Crystal record: IrNiCu (I4mm)

This crystal was modelled from CoNiCu (I4mm) by replacing Co by Ir.

Method
The geometry is from r2SCAN (our DFT code, 500 eV cutoff) under symmetry constraints. Single-point runs followed with PBEsol+SOC (VASP). Values from the hybrid HSE06 (our DFT code) and PBEsol (our DFT code) follow a separate relaxation.

Computing times, on virtual CPUs of a shared AMD EPYC server
Method | k-points | One run
r2SCAN (our DFT code) | 14×14×14 | 66 s on 1 CPU
r2SCAN (GPAW) | 14×14×14 | not given
PBEsol (our DFT code) | 14×14×14 | 41 s on 1 CPU
PBEsol+SOC (VASP) | 14×14×14 | not given
r2SCAN (our DFT code, second run) | 14×14×14 | 35 s on 1 CPU
OFR2 (VASP) | 14×14×14 | not given
HSE06 (our DFT code) | 11×11×11 | 63 s on 4 CPUs
HISS (our DFT code) | 11×11×11 | 51 s on 4 CPUs
PBEsol+DMFT (w2dynamics) | 18×18×18 | not given
One run is the wall time to compute the 3-atom cell from scratch, at fixed geometry with those k-points, plus any analysis of its bands, orbitals and charges, which differs between methods. DMFT's k-points and times are for primitive cells, which can have fewer atoms, and one run covers its bands and all the iterations of its loop.

The properties listed below are for a state with no moment on Ni. HSE06 tends to make a metal's bands too wide and its moments too large, so a GGA is often nearer to measurement. The density of states is a broadened average over interpolated bands, and can be 20% or more from the value at the Fermi level itself.

Structure
The crystal is tetragonal (I4mm). Its primitive cell in fractional coordinates:
a, b, c = 2.628, 2.628, 5.617 Å; α, β, γ = 103.53°, 76.47°, 90°
Ir 0.9998 0.0002 0.0005
Ni 0.338 0.662 0.324
Cu 0.6778 0.3222 0.6445

Properties
Property | Method and value
Formation energy (eV/atom) | r2SCAN gives 0.122, HSE06 gives 0.213, PBEsol gives 0.109
Volume per atom (Å³) | r2SCAN gives 12.20, HSE06 gives 12.30, PBEsol gives 12.07
Bulk modulus (GPa) | HSE06 gives 216, PBEsol gives 243
Density of states at E_F (states/eV per atom) | r2SCAN gives 1.23, HSE06 gives 0.71, PBEsol gives 1.31, PBEsol+SOC gives 1.33
Shear modulus (GPa) | HSE06 gives 86, PBEsol gives 99
Debye temperature from elasticity (K) | HSE06 gives 356, PBEsol gives 381
Highest phonon at Γ (cm⁻¹) | r2SCAN gives 264, HSE06 gives 262, PBEsol gives 267

It has no band gap in r2SCAN, and the states at the Fermi level are mainly Ir d and Ni d. It has none in HSE06 or HISS either. Dynamical mean-field theory (PBEsol+DMFT in w2dynamics; U = 8.5 eV and J = 0.93 eV on Ni d) describes the paramagnet at 600 K. Such results depend on U and J. The paramagnet is a Fermi liquid. It has a mass enhancement of 1.3 and no large unscreened d moment.

Stability
At 0 K, r2SCAN finds no imaginary vibration at the zone centre. In r2SCAN it is unstable against its elements.